Relaxed structures: TaNb3Si3Ge

A uniaxial stress strained TaNb3Si3Ge along [001]. Positive strain is tensile. Indices refer to the conventional cell of the ordered crystal (Pm). The atoms and the rest of the lattice relaxed, so that the only stress is the imposed one.

TaNb3Si3Ge (Pm), relaxed in r2SCAN (VASP):
{"group": "Pm", "cell": {"a": 5.038, "b": 3.388, "c": 7.639, "beta": 90.04}, "sites": [["Ge", "1b", 0.0327, 0.5, 0.249], ["Nb", "1a", 0.9589, 0, 0.9653], ["Nb", "1b", 0.4401, 0.5, 0.4726], ["Nb", "1b", 0.4426, 0.5, 0.0283], ["Si", "1a", 0.3689, 0, 0.7502], ["Si", "1a", 0.644, 0, 0.2507], ["Si", "1b", 0.7469, 0.5, 0.7499], ["Ta", "1a", 0.9599, 0, 0.534]]}

TaNb3Si3Ge (Pm), -1.2% uniaxial strain along [001], relaxed in r2SCAN (VASP):
{"group": "Pm", "cell": {"a": 5.06, "b": 3.405, "c": 7.551, "beta": 90.03}, "sites": [["Ge", "1b", 0.0309, 0.5, 0.2491], ["Nb", "1a", 0.9598, 0, 0.9647], ["Nb", "1b", 0.4393, 0.5, 0.472], ["Nb", "1b", 0.4416, 0.5, 0.0287], ["Si", "1a", 0.3705, 0, 0.7502], ["Si", "1a", 0.6449, 0, 0.2506], ["Si", "1b", 0.7463, 0.5, 0.75], ["Ta", "1a", 0.9606, 0, 0.5347]]}

TaNb3Si3Ge (Pm), -1.2% uniaxial strain along [001], relaxed in PBEsol (VASP):
{"group": "Pm", "cell": {"a": 5.039, "b": 3.349, "c": 7.579, "beta": 90.01}, "sites": [["Ge", "1b", 0.04, 0.5, 0.2489], ["Nb", "1a", 0.9581, 0, 0.9683], ["Nb", "1b", 0.441, 0.5, 0.475], ["Nb", "1b", 0.4428, 0.5, 0.0257], ["Si", "1a", 0.3617, 0, 0.7504], ["Si", "1a", 0.6399, 0, 0.2504], ["Si", "1b", 0.7514, 0.5, 0.7502], ["Ta", "1a", 0.9591, 0, 0.5311]]}

TaNb3Si3Ge (Pm), +1.2% uniaxial strain along [001], relaxed in r2SCAN (VASP):
{"group": "Pm", "cell": {"a": 5.014, "b": 3.369, "c": 7.734, "beta": 90.05}, "sites": [["Ge", "1b", 0.0348, 0.5, 0.249], ["Nb", "1a", 0.958, 0, 0.9661], ["Nb", "1b", 0.441, 0.5, 0.4734], ["Nb", "1b", 0.4435, 0.5, 0.0275], ["Si", "1a", 0.3668, 0, 0.7502], ["Si", "1a", 0.6431, 0, 0.2508], ["Si", "1b", 0.7478, 0.5, 0.7499], ["Ta", "1a", 0.9591, 0, 0.5331]]}

TaNb3Si3Ge (Pm), +1.2% uniaxial strain along [001], relaxed in PBEsol (VASP):
{"group": "Pm", "cell": {"a": 4.996, "b": 3.307, "c": 7.764, "beta": 90.04}, "sites": [["Ge", "1b", 0.0458, 0.5, 0.249], ["Nb", "1a", 0.9563, 0, 0.9713], ["Nb", "1b", 0.4428, 0.5, 0.4777], ["Nb", "1b", 0.4445, 0.5, 0.023], ["Si", "1a", 0.356, 0, 0.7504], ["Si", "1a", 0.6365, 0, 0.2504], ["Si", "1b", 0.7548, 0.5, 0.7502], ["Ta", "1a", 0.9573, 0, 0.528]]}

TaNb3Si3Ge (Pm), +2.4% uniaxial strain along [001], relaxed in r2SCAN (VASP):
{"group": "Pm", "cell": {"a": 4.99, "b": 3.352, "c": 7.826, "beta": 90.06}, "sites": [["Ge", "1b", 0.0365, 0.5, 0.2491], ["Nb", "1a", 0.9571, 0, 0.9672], ["Nb", "1b", 0.4418, 0.5, 0.4744], ["Nb", "1b", 0.4443, 0.5, 0.0265], ["Si", "1a", 0.3652, 0, 0.7502], ["Si", "1a", 0.6414, 0, 0.2508], ["Si", "1b", 0.7494, 0.5, 0.7499], ["Ta", "1a", 0.9582, 0, 0.532]]}

TaNb3Si3Ge (Pm), +2.4% uniaxial strain along [001], relaxed in PBEsol (VASP):
{"group": "Pm", "cell": {"a": 4.963, "b": 3.28, "c": 7.856, "beta": 90.05}, "sites": [["Ge", "1b", 0.0509, 0.5, 0.2493], ["Nb", "1a", 0.955, 0, 0.9774], ["Nb", "1b", 0.4443, 0.5, 0.4832], ["Nb", "1b", 0.4452, 0.5, 0.0172], ["Si", "1a", 0.351, 0, 0.7503], ["Si", "1a", 0.6284, 0, 0.2502], ["Si", "1b", 0.7638, 0.5, 0.7503], ["Ta", "1a", 0.9556, 0, 0.5222]]}

TaNb3Si3Ge (Pm), +2.4% uniaxial strain along [001], other dimensions held, relaxed in r2SCAN (VASP):
{"group": "Pm", "cell": {"a": 5.039, "b": 3.387, "c": 7.826, "beta": 90.04}, "sites": [["Ge", "1b", 0.0366, 0.5, 0.2489], ["Nb", "1a", 0.9575, 0, 0.9662], ["Nb", "1b", 0.4412, 0.5, 0.4737], ["Nb", "1b", 0.4442, 0.5, 0.0273], ["Si", "1a", 0.3648, 0, 0.7502], ["Si", "1a", 0.6436, 0, 0.2509], ["Si", "1b", 0.7474, 0.5, 0.7498], ["Ta", "1a", 0.9588, 0, 0.533]]}

TaNb3Si3Ge (Pm), +2.4% uniaxial strain along [001], other dimensions held, relaxed in PBEsol (VASP):
{"group": "Pm", "cell": {"a": 5.019, "b": 3.327, "c": 7.856, "beta": 90.02}, "sites": [["Ge", "1b", 0.0478, 0.5, 0.2491], ["Nb", "1a", 0.9558, 0, 0.9724], ["Nb", "1b", 0.4433, 0.5, 0.4789], ["Nb", "1b", 0.445, 0.5, 0.0218], ["Si", "1a", 0.3539, 0, 0.7504], ["Si", "1a", 0.6355, 0, 0.2504], ["Si", "1b", 0.756, 0.5, 0.7502], ["Ta", "1a", 0.9568, 0, 0.5269]]}
